Computed properties of Ti2MoWS5Se3 (Cm)

This crystal was derived from Ti2Mo2S5Se3 (Cm; itself made from MoS2 by substitution) by making a 1 + 1 superlattice of Mo and W (100) planes (on the ordered crystal's own axes).

We optimised the atoms and lattice with plane-wave r2SCAN+D3(BJ) in VASP, keeping the symmetry. We then ran GAM (VASP) on the result. For comparison we relaxed it with rev-vdW-DF2 (Quantum ESPRESSO).

Computing times, on virtual CPUs of a shared Intel Xeon server
Method | k-points | One run
r2SCAN+D3(BJ) (VASP) | 9×5×9 | not given
r2SCAN+D3(BJ) (GPAW) | 9×5×9 | 42 min on 8 CPUs
rev-vdW-DF2 (Quantum ESPRESSO) | 9×5×9 | not given
GAM (VASP) | 9×5×9 | not given
One run is the wall time to compute the 12-atom cell from scratch, at fixed geometry with those k-points, plus any analysis of its bands, orbitals and charges, which differs between methods.

The formation energy's elemental references include the S8 molecule. GAM is a nonseparable gradient functional of the Minnesota family, made for molecules, including those with transition metals. The density of states is a broadened average over interpolated bands, and can be 20% or more from the value at the Fermi level itself.

Property | Method and value
Formation energy (eV/atom) | r2SCAN+D3(BJ) gives −1.037, rev-vdW-DF2 gives −0.981
Volume per atom (Å³) | r2SCAN+D3(BJ) gives 19.25, rev-vdW-DF2 gives 19.17
Density of states within 0.4 eV of E_F (states/eV per atom) | r2SCAN+D3(BJ) gives 0.49, rev-vdW-DF2 gives 0.58, GAM gives 0.57

It has no band gap in r2SCAN+D3(BJ).

The crystal is monoclinic, Cm (No. 8), with a = 24.549 Å, b = 3.273 Å, c = 5.761 Å, β = 93.7°. Its sites are S 2a (0.4371, 0, 0.817), 2a (0.8121, 0, 0.602), 2a (0.6866, 0, 0.566), 2a (0.9346, 0, 0.316), 2a (0.1901, 0, 0.068); Ti 2a (0.2490, 0, 0.733), 2a (0.4960, 0, 0.482); Se 2a (0.5637, 0, 0.853), 2a (0.0668, 0, 0.351), 2a (0.3167, 0, 0.107); W 2a (0.9961, 0, 0.010); Mo 2a (0.7492, 0, 0.261).